Relaxed structures: CuC6

In CuC6, every Cu atom was replaced by Zn or Ag. Each began in the structure of CuC6, and the atoms and the lattice relaxed within its symmetry.

CuC6 (P6/mmm), unstable to distortion according to a learned potential, relaxed in PBEsol (GPAW) (doubtful):
{"group": "P6/mmm", "cell": {"a": 4.322, "c": 3.824}, "sites": [["C", "6k", 0, 0.3355, 0.5], ["Cu", "1a", 0, 0, 0]]}

AgC6 (P6/mmm), held on the lattice of CuC6, relaxed in PBEsol (GPAW) (doubtful):
{"group": "P6/mmm", "cell": {"a": 4.322, "c": 3.825}, "sites": [["Ag", "1a", 0, 0, 0], ["C", "6k", 0, 0.3375, 0.5]]}
